Computed properties of Ca2MgNi2 (Immm)

The starting structure is a calculated one from the Open Quantum Materials Database.

How was it computed?
r2SCAN: meta-GGA DFT (our DFT code), gave the structure
HSE06: hybrid DFT (our DFT code), relaxed for itself
PBEsol: plane-wave DFT (our DFT code), relaxed for itself
PET-OMat-S: machine-learned potential, relaxed for itself

Computing times, on virtual CPUs of a shared AMD EPYC server
Method | k-points | One run
r2SCAN (our DFT code) | 10×10×10 | 78 s on 1 CPU
r2SCAN (VASP) | 10×10×10 | not given
PBEsol (our DFT code) | 10×10×10 | 46 s on 1 CPU
r2SCAN (our DFT code, second run) | 10×10×10 | 38 s on 1 CPU
HSE06 (our DFT code) | 8×8×8 | 51 s on 6 CPUs
PET-OMat-S | n/a | under 1 s on 1 CPU
PBEsol+DMFT (w2dynamics) | 10×10×10 | not given
One run is the wall time to compute the 5-atom cell from scratch, at fixed geometry with those k-points, plus any analysis of its bands, orbitals and charges, which differs between methods. DMFT's k-points and times are for primitive cells, which can have fewer atoms, and one run covers its bands and all the iterations of its loop.

The properties listed below are for a state with no moment on Ni. HSE06 tends to make a metal's bands too wide and its moments too large, so a GGA is often nearer to measurement. The density of states is a broadened average over interpolated bands, and can be 20% or more from the value at the Fermi level itself.

Where are the atoms?
data_Ca2MgNi2
_symmetry_space_group_name_H-M 'Immm'
_symmetry_Int_Tables_number 71
_cell_length_a 4.146
_cell_length_b 5.674
_cell_length_c 8.886
_cell_angle_alpha 90
_cell_angle_beta 90
_cell_angle_gamma 90
loop_
_atom_site_label
_atom_site_fract_x
_atom_site_fract_y
_atom_site_fract_z
Mg1 0.5 0 0
Ca1 0 0 0.2983
Ni1 0 0.2935 0

What is known of its stability?
At 0 K, r2SCAN finds no imaginary vibration at the zone centre.

What does the calculation predict?
Property | r2SCAN | HSE06 | PBEsol | PET-OMat-S
Formation energy (eV/atom) | −0.086 | −0.106 | −0.122 | −0.161
Volume per atom (Å³) | 20.90 | 21.12 | 20.27 | 20.90
Bulk modulus (GPa) | n/a | n/a | 52 | 50
Density of states at E_F (states/eV per atom) | 0.47 | 0.36 | 0.49 | n/a
Shear modulus (GPa) | n/a | n/a | 27 | 25
Debye temperature from elasticity (K) | n/a | n/a | 333 | 321
Highest phonon at Γ (cm⁻¹) | 251 | 246 | 260 | 255

It has no band gap in r2SCAN. It has none in HSE06 either. Dynamical mean-field theory (PBEsol+DMFT in w2dynamics; U = 8.5 eV and J = 0.93 eV on Ni d) describes the paramagnet at 600 K. Such results depend on U and J. The paramagnet is a Fermi liquid. It has a mass enhancement of 1.2 and no large unscreened d moment.